Relaxed structures: Sr3Sc2Cu2O5Se2

In Sr3Sc2Cu2O5Se2, every Sc atom was replaced by Ga, Y or In. Each began in the structure of Sr3Sc2Cu2O5Se2, and the atoms and the lattice relaxed within its symmetry.

Sr3Sc2Cu2O5Se2 (I4/mmm), relaxed in r2SCAN (VASP):
{"group": "I4/mmm", "cell": {"a": 4.111, "c": 26.679}, "sites": [["Cu", "4d", 0, 0.5, 0.25], ["O", "2b", 0, 0, 0.5], ["O", "8g", 0, 0.5, 0.0837], ["Sc", "4e", 0, 0, 0.4258], ["Se", "4e", 0, 0, 0.3043], ["Sr", "2a", 0, 0, 0], ["Sr", "4e", 0, 0, 0.1402]]}

Sr3Sc2Cu2O5Se2 (I4/mmm), relaxed in PBEsol (VASP):
{"group": "I4/mmm", "cell": {"a": 4.083, "c": 26.343}, "sites": [["Cu", "4d", 0, 0.5, 0.25], ["O", "2b", 0, 0, 0.5], ["O", "8g", 0, 0.5, 0.0844], ["Sc", "4e", 0, 0, 0.4252], ["Se", "4e", 0, 0, 0.3043], ["Sr", "2a", 0, 0, 0], ["Sr", "4e", 0, 0, 0.1411]]}

Sr3Ga2Cu2O5Se2 (I4/mmm), relaxed in PBEsol (VASP):
{"group": "I4/mmm", "cell": {"a": 3.911, "c": 26.937}, "sites": [["Cu", "4d", 0, 0.5, 0.25], ["Ga", "4e", 0, 0, 0.4307], ["O", "2b", 0, 0, 0.5], ["O", "8g", 0, 0.5, 0.0796], ["Se", "4e", 0, 0, 0.3061], ["Sr", "2a", 0, 0, 0], ["Sr", "4e", 0, 0, 0.138]]}

Sr3Y2Cu2O5Se2 (I4/mmm), unstable to distortion according to a learned potential, relaxed in PBEsol (VASP):
{"group": "I4/mmm", "cell": {"a": 4.278, "c": 26.605}, "sites": [["Cu", "4d", 0, 0.5, 0.25], ["O", "2b", 0, 0, 0.5], ["O", "8g", 0, 0.5, 0.0925], ["Se", "4e", 0, 0, 0.2998], ["Sr", "2a", 0, 0, 0], ["Sr", "4e", 0, 0, 0.1461], ["Y", "4e", 0, 0, 0.4197]]}

Sr3In2Cu2O5Se2 (I4/mmm), unstable to distortion according to a learned potential, relaxed in PBEsol (VASP):
{"group": "I4/mmm", "cell": {"a": 4.154, "c": 26.665}, "sites": [["Cu", "4d", 0, 0.5, 0.25], ["In", "4e", 0, 0, 0.4222], ["O", "2b", 0, 0, 0.5], ["O", "8g", 0, 0.5, 0.0882], ["Se", "4e", 0, 0, 0.302], ["Sr", "2a", 0, 0, 0], ["Sr", "4e", 0, 0, 0.1432]]}

Sr3Y2Cu2O5Se2 (I4/mmm), held on the lattice of Sr3Sc2Cu2O5Se2, relaxed in r2SCAN (VASP):
{"group": "I4/mmm", "cell": {"a": 4.111, "c": 26.687}, "sites": [["Cu", "4d", 0, 0.5, 0.25], ["O", "2b", 0, 0, 0.5], ["O", "8g", 0, 0.5, 0.0948], ["Se", "4e", 0, 0, 0.3013], ["Sr", "2a", 0, 0, 0], ["Sr", "4e", 0, 0, 0.1489], ["Y", "4e", 0, 0, 0.4203]]}

Sr3Y2Cu2O5Se2 (I4/mmm), held on the lattice of Sr3Sc2Cu2O5Se2, relaxed in PBEsol (VASP):
{"group": "I4/mmm", "cell": {"a": 4.083, "c": 26.343}, "sites": [["Cu", "4d", 0, 0.5, 0.25], ["O", "2b", 0, 0, 0.5], ["O", "8g", 0, 0.5, 0.0962], ["Se", "4e", 0, 0, 0.3014], ["Sr", "2a", 0, 0, 0], ["Sr", "4e", 0, 0, 0.1502], ["Y", "4e", 0, 0, 0.4197]]}
